Relaxed structures: Pd

In pure Pd, one Pd atom in 27 was replaced by Zn, Ag or Pt. All runs used one cell of 27 atoms, in which the atoms and the lattice relaxed.

Zn substituting for Pd in Pd (Fm-3m), 1 in 27, relaxed in PBE (Quantum ESPRESSO):
{"group": "Fm-3m", "cell": {"a": 11.816}, "sites": [["Pd", "24e", 0, 0, 0.3333], ["Pd", "32f", 0.1666, 0.1666, 0.3334], ["Pd", "48h", 0, 0.1653, 0.1653], ["Zn", "4a", 0, 0, 0]]}
